Crystal record: Ba2SrIrS6 (Fm-3m)

This crystal was built from Ba2SrIrO6 (R-3m) by replacing O by S.

How was it computed?
Structure relaxed by r2SCAN in the program VASP. Also run on that structure: r2SCAN+SOC (VASP). Relaxed separately: PBEsol (VASP) and the machine-learned potential SevenNet-l3i5.

Computing times, on virtual CPUs of a shared Intel Xeon server
Method | k-points | One run
r2SCAN (VASP) | 7×7×7 | 3.9 min on 2 CPUs
PBEsol (VASP) | 7×7×7 | 2 min on 2 CPUs
r2SCAN+SOC (VASP) | 7×7×7 | 6.6 min on 8 CPUs
MS2 (VASP) | 7×7×7 | 11 min on 1 CPU
SevenNet-l3i5 | n/a | under 1 s on 1 CPU
One run is the wall time to compute the 10-atom cell from scratch, at fixed geometry with those k-points, plus any analysis of its bands, orbitals and charges, which differs between methods.

A machine-learned potential finds that this structure, once disturbed, distorts and gains at least 97 meV per atom. The formation energy's elemental references include the S8 molecule. The density of states is a broadened average over interpolated bands, and can be 20% or more from the value at the Fermi level itself. A review of the runs doubts the band gap and density of states, as a missing or small moment may come from starting with too little spin, or none.

What does the calculation predict?
Property | r2SCAN | PBEsol | r2SCAN+SOC | SevenNet-l3i5
Formation energy (eV/atom) | −1.286 | −1.122 | n/a | −1.060
Volume per atom (Å³) | 26.26 | 25.27 | n/a | 26.83
Density of states at E_F (states/eV per atom) | 1.35 | 1.29 | 1.15 | n/a

It has no band gap in r2SCAN, and the states at the Fermi level are mainly S p and Ir d. The hybrid HSE06 in the program VASP has no result, as it failed a test of convergence.

What is known of its stability?
At 0 K, SevenNet-l3i5 finds it unstable, with imaginary vibration at the zone centre (down to 107i cm⁻¹).

Where are the atoms?
The crystal is cubic, Fm-3m (No. 225), with a = 10.166 Å. Its sites are S 24e (0, 0, 0.2705); Sr 4a (0, 0, 0); Ba 8c (1/4, 1/4, 1/4); Ir 4b (0, 0, 1/2).